Relaxed structures: InGa3Al2N6

In InGa3Al2N6, a fraction x of the N atoms was replaced by As. Every composition used one cell of 12 atoms with 6 of these sites, and the atoms and the lattice relaxed.

InGa3Al2As4N2 (Cm), relaxed in PBE (VASP):
{"group": "Cm", "cell": {"a": 19.723, "b": 3.761, "c": 6.313, "beta": 90.18}, "sites": [["Al", "2a", 0.2382, 0, 0.5271], ["Al", "2a", 0.3724, 0.5, 0.5256], ["As", "2a", 0.1142, 0, 0.6238], ["As", "2a", 0.2132, 0, 0.1413], ["As", "2a", 0.3947, 0.5, 0.1428], ["As", "2a", 0.4438, 0, 0.6326], ["Ga", "2a", 0.0562, 0.5, 0.4446], ["Ga", "2a", 0.095, 0, 0.0227], ["Ga", "2a", 0.461, 0, 0.0197], ["In", "2a", 0.278, 0.5, 0.9488], ["N", "2a", 0.0552, 0.5, 0.1261], ["N", "2a", 0.2781, 0.5, 0.5949]]}

InGa3Al2As6 (Cm), relaxed in PBE (VASP):
{"group": "Cm", "cell": {"a": 21.344, "b": 4.097, "c": 6.747, "beta": 90.0}, "sites": [["Al", "2a", 0.2208, 0, 0.5], ["Al", "2a", 0.3908, 0.5, 0.5004], ["As", "2a", 0.0555, 0.5, 0.1273], ["As", "2a", 0.1107, 0, 0.6272], ["As", "2a", 0.2154, 0, 0.1346], ["As", "2a", 0.2785, 0.5, 0.6041], ["As", "2a", 0.395, 0.5, 0.1311], ["As", "2a", 0.4445, 0, 0.6276], ["Ga", "2a", 0.0553, 0.5, 0.5012], ["Ga", "2a", 0.1083, 0, 0.9991], ["Ga", "2a", 0.4469, 0, 0.0001], ["In", "2a", 0.2783, 0.5, 0.9974]]}
